MgAgVO4 (Pnma)

The starting structure is Materials Project mp-1192534.

Method
VASP relaxed the atoms and the lattice in PBE+U, with PBE PAW potentials (O, Mg, V_pv, Ag), a 520 eV cutoff, Gaussian smearing of 0.05 eV, U = 3.25 eV on V d and 3×4×4 k-points along the computed cell's own vectors. r2SCAN was run once at that geometry, with no U, from the same starting spins. The spins are collinear and spin–orbit coupling is left out, so no moment has an orbital part. An atom's moment is the part within a sphere round it, so the atoms' moments needn't add up to the cell's.

Computing times, on virtual CPUs of a shared Intel Xeon server
Method | k-points | Work | Runs | Total CPU time
PBE+U (VASP) | 3×4×4 | 1 cell of 28 atoms, relaxed | 4 | 2.6 h
r2SCAN (VASP) | 3×4×4 | 1 cell of 28 atoms, fixed geometry | 1 | 94 min
A total includes any relaxation, mostly from another method's geometry, and further runs for band edges, spin states, other properties or references, whose cells and meshes can differ.

The PBE+U formation energy is against the pure elements, each relaxed by the same method but with no U on V. It includes the fitted corrections of Wang et al. (2021) that the Materials Project uses: −0.687 eV for each O and −1.700 eV for each V. In a test on known compounds, such values lay typically 0.05 eV per atom from measured enthalpies, and over 0.18 in one case of ten. It doesn't show whether the crystal is stable against other compounds.

Structure
The crystal is orthorhombic (Pnma). Its 28-atom cell in fractional coordinates:
a, b, c = 9.583, 6.773, 5.379 Å; α, β, γ = 90°, 90°, 90°
O 0.6339 0.75 0.4385
O 0.1339 0.75 0.0615
O 0.3661 0.25 0.5615
O 0.8661 0.25 0.9385
O 0.8845 0.75 0.7874
O 0.3845 0.75 0.7126
O 0.1155 0.25 0.2126
O 0.6155 0.25 0.2874
O 0.8856 0.9504 0.3151
O 0.3856 0.5496 0.1849
O 0.1144 0.4504 0.6849
O 0.6144 0.0496 0.8151
O 0.1144 0.0496 0.6849
O 0.6144 0.4504 0.8151
O 0.8856 0.5496 0.3151
O 0.3856 0.9504 0.1849
Mg 0.5 0.5 0.5
Mg 0 0 0
Mg 0.5 0 0.5
Mg 0 0.5 0
V 0.8214 0.75 0.4769
V 0.3214 0.75 0.0231
V 0.1786 0.25 0.5231
V 0.6786 0.25 0.9769
Ag 0.8481 0.25 0.502
Ag 0.3481 0.25 0.998
Ag 0.1519 0.75 0.498
Ag 0.6519 0.75 0.002

Spin moments in μB, in the same order of atoms:
PBE+U: 0.00 0.00 0.00 0.00 0.00 0.00 0.00 0.00 0.00 0.00 0.00 0.00 0.00 0.00 0.00 0.00 0.00 0.00 0.00 0.00 0.00 0.00 0.00 0.00 0.00 0.00 0.00 0.00
r2SCAN: 0.00 0.00 0.00 0.00 0.00 0.00 0.00 0.00 0.00 0.00 0.00 0.00 0.00 0.00 0.00 0.00 0.00 0.00 0.00 0.00 0.00 0.00 0.00 0.00 0.00 0.00 0.00 0.00

Results
Property | Method and value
Net spin moment of the 28-atom cell | PBE+U gives 0.00 μB, r2SCAN gives 0.00 μB
Formation energy | PBE+U gives −2.169 eV/atom
Volume | PBE+U gives 12.47 Å³ per atom

In PBE+U the state given has no atom with a moment of 0.1 μB or more, and a gap at the computed k-points. Its spins started with sizes of 3 μB on V. The crystal was first relaxed from a start with parallel spins, and two other patterns of signs were then tried at that geometry. Both ended with much the same moments as the first. An order that wasn't tried may lie lower. The relaxation kept the symmetry of the atoms and their starting spins. Any distortions of under 0.02 Å were then averaged out.

Experiment
The measured lattice constant c is 5.336 Å (Mater. Chem. Phys. 178, 128, 2016), while PBE+U gives 5.379 Å. The measured lattice constant b is 6.7465 Å (Mater. Chem. Phys. 178, 128, 2016), while PBE+U gives 6.773 Å. The measured lattice constant a is 9.4286 Å (Mater. Chem. Phys. 178, 128, 2016), while PBE+U gives 9.583 Å.